Relaxed structures: AlBN2

Biaxial strain was applied to AlBN2 in the (10-10) plane. Positive strain is tensile. The atoms and the rest of the lattice relaxed, so that the only stress is the imposed one.

AlBN2 (P3m1), relaxed in AM05 (SIESTA):
{"group": "P3m1", "cell": {"a": 2.853, "c": 4.68}, "sites": [["Al", "1c", "2/3", "1/3", 0.5038], ["B", "1a", 0, 0, 0.9871], ["N", "1a", 0, 0, 0.6601], ["N", "1c", "2/3", "1/3", 0.099]]}

AlBN2 (P3m1), -2.4% biaxial strain in the (10-10) plane, relaxed in PBEsol (Quantum ESPRESSO):
{"group": "Cm", "cell": {"a": 5.038, "b": 2.783, "c": 4.557, "beta": 90.51}, "sites": [["Al", "2a", 0.1682, 0.5, 0.5055], ["B", "2a", 0.0062, 0, 0.9872], ["N", "2a", 0.1631, 0.5, 0.0984], ["N", "2a", 0.4959, 0.5, 0.6588]]}

AlBN2 (P3m1), -2.4% biaxial strain in the (10-10) plane, relaxed in PBE (VASP):
{"group": "Cm", "cell": {"a": 5.102, "b": 2.801, "c": 4.57, "beta": 90.8}, "sites": [["Al", "2a", 0.1681, 0.5, 0.5069], ["B", "2a", 0.0101, 0, 0.986], ["N", "2a", 0.1595, 0.5, 0.0994], ["N", "2a", 0.4957, 0.5, 0.6577]]}

AlBN2 (P3m1), -2.4% biaxial strain in the (10-10) plane, relaxed in AM05 (SIESTA):
{"group": "Cm", "cell": {"a": 5.025, "b": 2.785, "c": 4.567, "beta": 90.41}, "sites": [["Al", "2a", 0.1681, 0.5, 0.5049], ["B", "2a", 0.0042, 0, 0.9885], ["N", "2a", 0.1651, 0.5, 0.0984], ["N", "2a", 0.496, 0.5, 0.6582]]}

AlBN2 (P3m1), -1.2% biaxial strain in the (10-10) plane, relaxed in PBEsol (Quantum ESPRESSO):
{"group": "Cm", "cell": {"a": 4.983, "b": 2.817, "c": 4.613, "beta": 90.27}, "sites": [["Al", "2a", 0.1673, 0.5, 0.5046], ["B", "2a", 0.0027, 0, 0.9867], ["N", "2a", 0.1652, 0.5, 0.0987], ["N", "2a", 0.498, 0.5, 0.66]]}

AlBN2 (P3m1), -1.2% biaxial strain in the (10-10) plane, relaxed in PBE (VASP):
{"group": "Cm", "cell": {"a": 5.018, "b": 2.836, "c": 4.626, "beta": 90.32}, "sites": [["Al", "2a", 0.1673, 0.5, 0.5056], ["B", "2a", 0.0033, 0, 0.986], ["N", "2a", 0.1647, 0.5, 0.0993], ["N", "2a", 0.4981, 0.5, 0.6591]]}

AlBN2 (P3m1), -1.2% biaxial strain in the (10-10) plane, relaxed in AM05 (SIESTA):
{"group": "Cm", "cell": {"a": 4.98, "b": 2.819, "c": 4.624, "beta": 90.21}, "sites": [["Al", "2a", 0.1673, 0.5, 0.5042], ["B", "2a", 0.0019, 0, 0.9878], ["N", "2a", 0.166, 0.5, 0.0987], ["N", "2a", 0.4981, 0.5, 0.6592]]}

AlBN2 (P3m1), +1.2% biaxial strain in the (10-10) plane, relaxed in PBEsol (Quantum ESPRESSO):
{"group": "Cm", "cell": {"a": 4.902, "b": 2.885, "c": 4.725, "beta": 90.27}, "sites": [["Al", "2a", 0.3339, 0, 0.5038], ["B", "2a", 0.0022, 0, 0.9852], ["N", "2a", 0.3324, 0, 0.0992], ["N", "2a", 0.4982, 0.5, 0.6618]]}

AlBN2 (P3m1), +1.2% biaxial strain in the (10-10) plane, relaxed in PBE (VASP):
{"group": "Cm", "cell": {"a": 4.934, "b": 2.905, "c": 4.739, "beta": 90.31}, "sites": [["Al", "2a", 0.3338, 0, 0.5048], ["B", "2a", 0.0026, 0, 0.9846], ["N", "2a", 0.332, 0, 0.0998], ["N", "2a", 0.4982, 0.5, 0.6609]]}

AlBN2 (P3m1), +1.2% biaxial strain in the (10-10) plane, relaxed in AM05 (SIESTA):
{"group": "Cm", "cell": {"a": 4.909, "b": 2.887, "c": 4.736, "beta": 90.22}, "sites": [["Al", "2a", 0.3339, 0, 0.5036], ["B", "2a", 0.0017, 0, 0.9863], ["N", "2a", 0.3329, 0, 0.0992], ["N", "2a", 0.4982, 0.5, 0.6609]]}

AlBN2 (P3m1), +2.4% biaxial strain in the (10-10) plane, relaxed in PBEsol (Quantum ESPRESSO):
{"group": "Cm", "cell": {"a": 4.871, "b": 2.92, "c": 4.781, "beta": 90.55}, "sites": [["Al", "2a", 0.3344, 0, 0.5038], ["B", "2a", 0.0041, 0, 0.9844], ["N", "2a", 0.3317, 0, 0.0994], ["N", "2a", 0.4965, 0.5, 0.6624]]}

AlBN2 (P3m1), +2.4% biaxial strain in the (10-10) plane, relaxed in PBE (VASP):
{"group": "Cm", "cell": {"a": 4.903, "b": 2.939, "c": 4.795, "beta": 90.62}, "sites": [["Al", "2a", 0.3342, 0, 0.5048], ["B", "2a", 0.0048, 0, 0.9837], ["N", "2a", 0.3311, 0, 0.0999], ["N", "2a", 0.4966, 0.5, 0.6615]]}

AlBN2 (P3m1), +2.4% biaxial strain in the (10-10) plane, relaxed in AM05 (SIESTA):
{"group": "Cm", "cell": {"a": 4.881, "b": 2.922, "c": 4.792, "beta": 90.46}, "sites": [["Al", "2a", 0.3344, 0, 0.5037], ["B", "2a", 0.0032, 0, 0.9855], ["N", "2a", 0.3325, 0, 0.0994], ["N", "2a", 0.4966, 0.5, 0.6615]]}

AlBN2 (P3m1), +2.4% biaxial strain in the (10-10) plane, other dimensions held, relaxed in PBEsol (Quantum ESPRESSO):
{"group": "Cm", "cell": {"a": 4.938, "b": 2.92, "c": 4.781, "beta": 90.0}, "sites": [["Al", "2a", 0.3349, 0, 0.5046], ["B", "2a", 0.0025, 0, 0.9841], ["N", "2a", 0.331, 0, 0.0993], ["N", "2a", 0.4982, 0.5, 0.6619]]}

AlBN2 (P3m1), +2.4% biaxial strain in the (10-10) plane, other dimensions held, relaxed in PBE (VASP):
{"group": "Cm", "cell": {"a": 4.971, "b": 2.939, "c": 4.795, "beta": 90.0}, "sites": [["Al", "2a", 0.3349, 0, 0.5056], ["B", "2a", 0.0029, 0, 0.9835], ["N", "2a", 0.3305, 0, 0.0999], ["N", "2a", 0.4983, 0.5, 0.661]]}

AlBN2 (P3m1), +2.4% biaxial strain in the (10-10) plane, other dimensions held, relaxed in AM05 (SIESTA):
{"group": "Cm", "cell": {"a": 4.942, "b": 2.922, "c": 4.792, "beta": 90.0}, "sites": [["Al", "2a", 0.3349, 0, 0.5044], ["B", "2a", 0.002, 0, 0.9852], ["N", "2a", 0.3317, 0, 0.0993], ["N", "2a", 0.4981, 0.5, 0.661]]}
